Relaxed structures: ScNbSi2

In ScNbSi2, every Sc atom was replaced by Y or La. Each began in the structure of ScNbSi2, and the atoms and the lattice relaxed within its symmetry.

LaNbSi2 (Pmn21), held on the lattice of ScNbSi2, relaxed in PBE (VASP):
{"group": "Pmn2_1", "cell": {"a": 3.685, "b": 6.953, "c": 5.173}, "sites": [["La", "2a", 0, 0.5749, 0.123], ["Nb", "2a", 0, 0.0703, 0.3796], ["Si", "2a", 0, 0.1755, 0.8646], ["Si", "2a", 0, 0.7489, 0.6328]]}
